MgCuO2 (Amm2)

MgCuO2 was built from MgZnO2 (Pmn21; itself made from ZnO by substitution) by replacing Zn by Cu.

The geometry is from PBEsol (420 eV cutoff) under symmetry constraints. Values from the machine-learned potential MACE-MPA-0 and r2SCAN follow a separate relaxation.

Computing times, on virtual CPUs of a shared Intel Xeon (Granite Rapids) server
Method | k-points | One run
PBEsol | 11×6×6 | 79 s on 1 CPU
r2SCAN | 11×6×6 | 55 s on 1 CPU
HSEsol | 6×4×4 | 2.6 min on 2 CPUs
MACE-MPA-0 | n/a | under 1 s on 1 CPU
One run is the wall time to compute the 8-atom cell from scratch, at fixed geometry with those k-points, plus any analysis of its bands, orbitals and charges, which differs between methods.

The cell's proportions changed by 52% as it relaxed. The density of states is a broadened average over interpolated bands, and can be 20% or more from the value at the Fermi level itself.

The crystal is orthorhombic (Amm2). Its 8-atom cell in POSCAR format:
MgCuO2
1.0
3.3753 0 0
0 4.0728 0
0 0 6.2621
O Mg Cu
4 2 2
Direct
0.5 0.5 0.1603
0.5 0 0.8449
0 0.5 0.6603
0 0 0.3449
0.5 0.5 0.837
0 0.5 0.337
0.5 0 0.1578
0 0 0.6578

Property | Method and value
Formation energy (eV/atom) | PBEsol gives −1.605, MACE-MPA-0 gives −1.679, r2SCAN gives −1.757
Volume per atom (Å³) | PBEsol gives 10.76, MACE-MPA-0 gives 11.18, r2SCAN gives 10.79
Density of states within 0.4 eV of E_F (states/eV per atom) | PBEsol gives 0.38, r2SCAN gives 0.35

It has no band gap in PBEsol, and the states at the Fermi level are mainly Cu d and O p.

At 0 K, MACE-MPA-0 finds it unstable against strain.